Relaxed structures: GeAsSe

In a sheet of GeAsSe, one Ge atom in 8 (site 2 of 2) was replaced by Al or Ga. All runs used one cell of 24 atoms, in which the atoms and the in-plane lattice relaxed.

A sheet of GeAsSe, relaxed in r2SCAN+rVV10 (VASP):
24
Lattice="0 -10.1998 0 10.0866 0 0 0 0 16.347" pbc="T T F"
Se 0.349 -8.59 6.483
Se 5.392 -8.59 6.483
Se 2.173 -1.609 6.483
Se 7.216 -1.609 6.483
As 2.906 -5.965 6.778
As 7.949 -5.965 6.778
As 4.659 -4.235 6.778
As 9.702 -4.235 6.778
Ge 1.261 0 7.943
Ge 6.304 0 7.943
Ge 4.007 -7.65 8.173
Ge 9.05 -7.65 8.173
Ge 3.558 -2.55 8.173
Ge 8.601 -2.55 8.173
Ge 1.261 -5.1 8.404
Ge 6.304 -5.1 8.404
As 2.906 -9.335 9.569
As 7.949 -9.335 9.569
As 4.659 -0.865 9.569
As 9.702 -0.865 9.569
Se 0.349 -6.709 9.864
Se 5.392 -6.709 9.864
Se 2.173 -3.491 9.864
Se 7.216 -3.491 9.864

A sheet of GeAsSe, relaxed in PBE (CP2K):
24
Lattice="0 -10.4061 0 10.2568 0 0 0 0 16.347" pbc="T T F"
Se 0.371 -8.751 6.455
Se 5.5 -8.751 6.455
Se 2.193 -1.656 6.455
Se 7.321 -1.656 6.455
As 2.957 -6.083 6.763
As 8.085 -6.083 6.763
As 4.736 -4.323 6.763
As 9.864 -4.323 6.763
Ge 1.282 0 7.924
Ge 6.411 0 7.924
Ge 4.087 -7.805 8.173
Ge 9.215 -7.805 8.173
Ge 3.606 -2.602 8.173
Ge 8.735 -2.602 8.173
Ge 1.282 -5.203 8.423
Ge 6.411 -5.203 8.423
As 2.957 -9.526 9.584
As 8.085 -9.526 9.584
As 4.736 -0.88 9.584
As 9.864 -0.88 9.584
Se 0.371 -6.859 9.892
Se 5.5 -6.859 9.892
Se 2.193 -3.547 9.892
Se 7.321 -3.547 9.892

Al substituting for Ge (site 2 of 2) in a sheet of GeAsSe, 1 in 8, relaxed in PBEsol (GPAW):
24
Lattice="0 -10.1123 0 10.1027 0 0 0 0 16.347" pbc="T T F"
Se 5.578 -8.38 6.382
Se 7.154 -1.693 6.443
Se 0.314 -8.487 6.45
Se 2.139 -1.638 6.454
As 2.881 -5.96 6.81
As 7.925 -5.869 6.814
As 9.733 -4.193 6.793
As 4.646 -4.276 6.857
Ge 6.314 -10.077 7.811
Ge 1.27 -10.092 7.913
Al 4.176 -7.584 8.173
Ge 9.036 -7.584 8.173
Ge 3.533 -2.528 8.173
Ge 8.581 -2.528 8.173
Ge 1.27 -5.076 8.434
Ge 6.314 -5.092 8.536
As 7.925 -9.299 9.533
As 2.881 -9.208 9.537
As 4.646 -0.78 9.49
As 9.733 -0.863 9.554
Se 0.314 -6.681 9.896
Se 2.139 -3.418 9.893
Se 7.154 -3.363 9.904
Se 5.578 -6.789 9.965

Al substituting for Ge (site 2 of 2) in a sheet of GeAsSe, 1 in 8, relaxed in PBE (CP2K):
24
Lattice="0 -10.4184 0 10.282 0 0 0 0 16.347" pbc="T T F"
Se 0.35 -8.757 6.449
Se 5.623 -8.695 6.391
Se 2.16 -1.673 6.447
Se 7.312 -1.696 6.436
As 2.968 -6.12 6.819
As 8.084 -6.063 6.808
As 4.719 -4.377 6.835
As 9.883 -4.332 6.784
Ge 6.417 -10.393 7.83
Ge 1.292 -10.407 7.921
Al 4.23 -7.814 8.173
Ge 9.22 -7.814 8.173
Ge 3.579 -2.605 8.173
Ge 8.737 -2.605 8.173
Ge 1.292 -5.221 8.426
Ge 6.417 -5.234 8.517
As 8.084 -9.564 9.539
As 2.968 -9.507 9.528
As 4.719 -0.832 9.512
As 9.883 -0.877 9.563
Se 0.35 -6.87 9.898
Se 2.16 -3.536 9.9
Se 7.312 -3.513 9.911
Se 5.623 -6.933 9.956

Ga substituting for Ge (site 2 of 2) in a sheet of GeAsSe, 1 in 8, relaxed in PBEsol (GPAW):
24
Lattice="0 -10.1927 0 10.0768 0 0 0 0 16.347" pbc="T T F"
Se 5.581 -8.47 6.396
Se 7.153 -1.707 6.439
Se 0.324 -8.556 6.459
Se 2.12 -1.641 6.462
As 2.89 -5.984 6.8
As 7.9 -5.914 6.833
As 9.699 -4.233 6.792
As 4.642 -4.285 6.858
Ge 6.288 -10.182 7.803
Ge 1.265 -10.17 7.924
Ga 4.103 -7.644 8.173
Ge 9.013 -7.644 8.173
Ge 3.514 -2.548 8.173
Ge 8.57 -2.548 8.173
Ge 1.265 -5.119 8.423
Ge 6.288 -5.107 8.544
As 7.9 -9.375 9.514
As 2.89 -9.305 9.547
As 4.642 -0.811 9.489
As 9.699 -0.863 9.555
Se 0.324 -6.733 9.888
Se 2.12 -3.456 9.885
Se 7.153 -3.389 9.908
Se 5.581 -6.819 9.951

Ga substituting for Ge (site 2 of 2) in a sheet of GeAsSe, 1 in 8, relaxed in r2SCAN+rVV10 (VASP):
24
Lattice="0 -10.2703 0 10.0857 0 0 0 0 16.347" pbc="T T F"
Se 5.502 -8.606 6.422
Se 0.336 -8.65 6.48
Se 7.193 -1.659 6.465
Se 2.143 -1.625 6.479
As 2.912 -6.01 6.814
As 7.929 -5.977 6.831
As 9.691 -4.271 6.802
As 4.639 -4.301 6.85
Ge 6.292 -10.252 7.844
Ge 1.268 -10.258 7.941
Ga 4.063 -7.703 8.173
Ge 9.039 -7.703 8.173
Ge 3.529 -2.568 8.173
Ge 8.586 -2.568 8.173
Ge 1.268 -5.147 8.406
Ge 6.292 -5.154 8.503
As 2.912 -9.395 9.533
As 7.929 -9.429 9.516
As 9.691 -0.864 9.545
As 4.639 -0.834 9.497
Se 0.336 -6.756 9.867
Se 5.502 -6.799 9.925
Se 2.143 -3.51 9.868
Se 7.193 -3.477 9.882

Ga substituting for Ge (site 2 of 2) in a sheet of GeAsSe, 1 in 8, relaxed in PBE (CP2K):
24
Lattice="0 -10.4697 0 10.2681 0 0 0 0 16.347" pbc="T T F"
Se 5.647 -8.758 6.392
Se 7.315 -1.715 6.431
Se 0.351 -8.795 6.452
Se 2.143 -1.675 6.451
As 2.975 -6.133 6.813
As 8.065 -6.087 6.82
As 4.715 -4.38 6.839
As 9.864 -4.361 6.786
Ge 6.404 -10.468 7.82
Ge 1.287 -10.45 7.92
Ga 4.188 -7.852 8.173
Ge 9.202 -7.852 8.173
Ge 3.561 -2.617 8.173
Ge 8.735 -2.617 8.173
Ge 1.287 -5.254 8.427
Ge 6.404 -5.236 8.527
As 2.975 -9.571 9.534
As 8.065 -9.617 9.527
As 4.715 -0.855 9.508
As 9.864 -0.873 9.561
Se 0.351 -6.909 9.895
Se 2.143 -3.56 9.896
Se 7.315 -3.52 9.916
Se 5.647 -6.947 9.955
